Co2SnSi2 (P-3m1)

Co2SnSi2 was derived from Co2AlSi2 (P-3m1) by replacing Al by Sn.

r2SCAN: meta-GGA DFT (VASP), gave the structure
PBEsol: plane-wave DFT (VASP), relaxed for itself
PET-OMAD-S: machine-learned potential, relaxed for itself
LDA: plane-wave DFT (ABINIT), at the r2SCAN geometry

Computing times, on virtual CPUs of a shared AMD EPYC server
Method | k-points | One run
r2SCAN (VASP) | 12×12×9 | not given
PBEsol (VASP) | 12×12×9 | not given
LDA (ABINIT) | 12×12×9 | 5.1 min on 16 CPUs
rSCAN (VASP) | 12×12×9 | not given
r2SCAN-L (VASP) | 12×12×9 | not given
PET-OMAD-S | n/a | under 1 s on 1 CPU
PBEsol+DMFT (w2dynamics) | 14×14×12 | not given
One run is the wall time to compute the 5-atom cell from scratch, at fixed geometry with those k-points, plus any analysis of its bands, orbitals and charges, which differs between methods. DMFT's k-points and times are for primitive cells, which can have fewer atoms, and one run covers its bands and all the iterations of its loop.

A machine-learned potential finds that this structure, once disturbed, distorts and gains at least 73 meV per atom. The properties listed below are for a state with no moment on Co. The density of states is a broadened average over interpolated bands, and can be 20% or more from the value at the Fermi level itself.

Property | Method and value
Formation energy (eV/atom) | r2SCAN gives −0.034, PBEsol gives −0.254
Volume per atom (Å³) | r2SCAN gives 13.80, PBEsol gives 13.76, PET-OMAD-S gives 13.74
Bulk modulus (GPa) | PBEsol gives 161, PET-OMAD-S gives 155
Density of states at E_F (states/eV per atom) | r2SCAN gives 0.34, PBEsol gives 0.40, LDA gives 0.41
Shear modulus (GPa) | PBEsol gives 51, PET-OMAD-S gives 53
Debye temperature from elasticity (K) | PBEsol gives 374, PET-OMAD-S gives 381
Highest phonon at Γ (cm⁻¹) | PBEsol gives 437, PET-OMAD-S gives 432

It has no band gap in r2SCAN, and the states at the Fermi level are mainly Co d. Dynamical mean-field theory (PBEsol+DMFT in w2dynamics; U = 7.3 eV and J = 0.88 eV on Co d) describes the paramagnet at 600 K. Such results depend on U and J. The paramagnet is a Fermi liquid. It has a mass enhancement of 1.2 and no large unscreened d moment.

At 0 K, PBEsol finds no imaginary vibration at the zone centre, though PET-OMAD-S finds it unstable, with imaginary vibration in a supercell of 40 atoms (down to 44i cm⁻¹).

The crystal is trigonal (P-3m1). Its primitive cell in extended XYZ format, in Å:
5
Lattice="4.1804 0 0 -2.0902 3.6204 0 0 0 4.559" pbc="T T T"
Sn 0 0 0
Si 0 2.414 2.933
Si 2.09 1.207 1.626
Co 0 2.414 0.722
Co 2.09 1.207 3.837